Computed properties of Mg2YCu2Ge2 (R-3m)

The starting structure is a calculated one from the Alexandria database (agm004545860).

r2SCAN: meta-GGA DFT (our DFT code), gave the structure
PBEsol: plane-wave DFT (our DFT code), relaxed for itself
MACE-MPA-0: machine-learned potential, relaxed for itself

Computing times, on virtual CPUs of a shared AMD EPYC server
Method | k-points | One run
r2SCAN (our DFT code) | 10×10×10 | 83 s on 1 CPU
r2SCAN (VASP) | 10×10×10 | not given
PBEsol (our DFT code) | 10×10×10 | 56 s on 1 CPU
r2SCAN (our DFT code, second run) | 10×10×10 | 58 s on 1 CPU
HSE06 (our DFT code) | 10×10×10 | 50 s on 16 CPUs
MACE-MPA-0 | n/a | under 1 s on 1 CPU
One run is the wall time to compute the 7-atom cell from scratch, at fixed geometry with those k-points, plus any analysis of its bands, orbitals and charges, which differs between methods.

The density of states is a broadened average over interpolated bands, and can be 20% or more from the value at the Fermi level itself.

The crystal is trigonal (R-3m). Its primitive cell in POSCAR format:
Mg2YCu2Ge2
1.0
-4.2174 0 0
2.1087 -3.6523 0
2.1087 1.2174 8.0973
Mg Cu Ge Y
2 2 2 1
Direct
0.268 0.134 0.402
0.732 0.866 0.598
0.8323 0.4162 0.2485
0.1677 0.5838 0.7515
0.5122 0.2561 0.7683
0.4878 0.7439 0.2317
0 0 0

At 0 K, PBEsol finds no imaginary vibration at the zone centre.

Formation energy (eV/atom): r2SCAN gives −0.430, PBEsol gives −0.422, MACE-MPA-0 gives −0.402
Volume per atom (Å³): r2SCAN gives 17.82, PBEsol gives 17.53, MACE-MPA-0 gives 18.40
Bulk modulus (GPa): PBEsol gives 79, MACE-MPA-0 gives 70
Density of states at E_F (states/eV per atom): r2SCAN gives 0.20, PBEsol gives 0.22
Shear modulus (GPa): PBEsol gives 57, MACE-MPA-0 gives 47
Debye temperature from elasticity (K): PBEsol gives 405, MACE-MPA-0 gives 374
Highest phonon at Γ (cm⁻¹): PBEsol gives 278, MACE-MPA-0 gives 265

It has no band gap in r2SCAN. It has none in HSE06 either.